Relaxed structures: Pt2AgNiSi4

Biaxial strain was applied to Pt2AgNiSi4 in the (001) plane. Positive strain is tensile. Indices refer to the conventional cell of the ordered crystal (Pm). The atoms and the rest of the lattice relaxed, so that the only stress is the imposed one.

Pt2AgNiSi4 (Pm), -1.5% biaxial strain in the (001) plane, relaxed in r2SCAN (VASP):
{"group": "Pm", "cell": {"a": 5.429, "b": 3.497, "c": 6.135, "beta": 90.4}, "sites": [["Ag", "1a", 0.5012, 0, 0.6809], ["Ni", "1b", 0.4997, 0.5, 0.3091], ["Pt", "1a", 0.9952, 0, 0.8016], ["Pt", "1b", 0.9899, 0.5, 0.1966], ["Si", "1a", 0.1911, 0, 0.4025], ["Si", "1a", 0.662, 0, 0.0899], ["Si", "1b", 0.3284, 0.5, 0.9524], ["Si", "1b", 0.8324, 0.5, 0.5671]]}

Pt2AgNiSi4 (Pm), -1.5% biaxial strain in the (001) plane, relaxed in PBEsol (Quantum ESPRESSO):
{"group": "Pm", "cell": {"a": 5.395, "b": 3.491, "c": 6.09, "beta": 90.36}, "sites": [["Ag", "1a", 0.504, 0, 0.6797], ["Ni", "1b", 0.4969, 0.5, 0.3106], ["Pt", "1a", 0.9979, 0, 0.8049], ["Pt", "1b", 0.9877, 0.5, 0.1945], ["Si", "1a", 0.1914, 0, 0.4012], ["Si", "1a", 0.6614, 0, 0.0924], ["Si", "1b", 0.3282, 0.5, 0.9483], ["Si", "1b", 0.8327, 0.5, 0.5685]]}

Pt2AgNiSi4 (Pm), +1.5% biaxial strain in the (001) plane, relaxed in r2SCAN (VASP):
{"group": "Pm", "cell": {"a": 5.595, "b": 3.604, "c": 5.94, "beta": 90.52}, "sites": [["Ag", "1a", 0.5003, 0, 0.6777], ["Ni", "1b", 0.5096, 0.5, 0.3072], ["Pt", "1a", 0.9925, 0, 0.8014], ["Pt", "1b", 0.9925, 0.5, 0.1938], ["Si", "1a", 0.1799, 0, 0.4027], ["Si", "1a", 0.6669, 0, 0.0965], ["Si", "1b", 0.3266, 0.5, 0.9481], ["Si", "1b", 0.8317, 0.5, 0.5726]]}

Pt2AgNiSi4 (Pm), +1.5% biaxial strain in the (001) plane, relaxed in PBEsol (Quantum ESPRESSO):
{"group": "Pm", "cell": {"a": 5.559, "b": 3.597, "c": 5.886, "beta": 90.48}, "sites": [["Ag", "1a", 0.5044, 0, 0.677], ["Ni", "1b", 0.5035, 0.5, 0.3093], ["Pt", "1a", 0.9964, 0, 0.8041], ["Pt", "1b", 0.9891, 0.5, 0.1918], ["Si", "1a", 0.1828, 0, 0.3997], ["Si", "1a", 0.6664, 0, 0.1001], ["Si", "1b", 0.3258, 0.5, 0.9433], ["Si", "1b", 0.8317, 0.5, 0.5746]]}

Pt2AgNiSi4 (Pm), +3% biaxial strain in the (001) plane, relaxed in r2SCAN (VASP):
{"group": "Pm", "cell": {"a": 5.677, "b": 3.657, "c": 5.854, "beta": 90.6}, "sites": [["Ag", "1a", 0.4985, 0, 0.6752], ["Ni", "1b", 0.5171, 0.5, 0.3053], ["Pt", "1a", 0.9903, 0, 0.8018], ["Pt", "1b", 0.9943, 0.5, 0.1929], ["Si", "1a", 0.173, 0, 0.4033], ["Si", "1a", 0.6696, 0, 0.0996], ["Si", "1b", 0.3255, 0.5, 0.9464], ["Si", "1b", 0.8317, 0.5, 0.5756]]}

Pt2AgNiSi4 (Pm), +3% biaxial strain in the (001) plane, relaxed in PBEsol (Quantum ESPRESSO):
{"group": "Pm", "cell": {"a": 5.641, "b": 3.65, "c": 5.795, "beta": 90.58}, "sites": [["Ag", "1a", 0.5036, 0, 0.6751], ["Ni", "1b", 0.5091, 0.5, 0.3078], ["Pt", "1a", 0.995, 0, 0.8041], ["Pt", "1b", 0.9903, 0.5, 0.191], ["Si", "1a", 0.1776, 0, 0.3994], ["Si", "1a", 0.6692, 0, 0.1037], ["Si", "1b", 0.3239, 0.5, 0.9409], ["Si", "1b", 0.8314, 0.5, 0.5779]]}

Pt2AgNiSi4 (Pm), +3% biaxial strain in the (001) plane, other dimensions held, relaxed in r2SCAN (VASP):
{"group": "Pm", "cell": {"a": 5.677, "b": 3.657, "c": 6.031, "beta": 90.45}, "sites": [["Ag", "1a", 0.4953, 0, 0.678], ["Ni", "1b", 0.5182, 0.5, 0.3024], ["Pt", "1a", 0.9871, 0, 0.8001], ["Pt", "1b", 0.996, 0.5, 0.1962], ["Si", "1a", 0.1762, 0, 0.4041], ["Si", "1a", 0.6719, 0, 0.0956], ["Si", "1b", 0.3242, 0.5, 0.9504], ["Si", "1b", 0.831, 0.5, 0.5731]]}

Pt2AgNiSi4 (Pm), +3% biaxial strain in the (001) plane, other dimensions held, relaxed in PBEsol (Quantum ESPRESSO):
{"group": "Pm", "cell": {"a": 5.641, "b": 3.65, "c": 5.982, "beta": 90.43}, "sites": [["Ag", "1a", 0.5004, 0, 0.6779], ["Ni", "1b", 0.5101, 0.5, 0.3049], ["Pt", "1a", 0.9917, 0, 0.8031], ["Pt", "1b", 0.992, 0.5, 0.1944], ["Si", "1a", 0.1812, 0, 0.4006], ["Si", "1a", 0.6715, 0, 0.0993], ["Si", "1b", 0.3221, 0.5, 0.9449], ["Si", "1b", 0.8309, 0.5, 0.575]]}
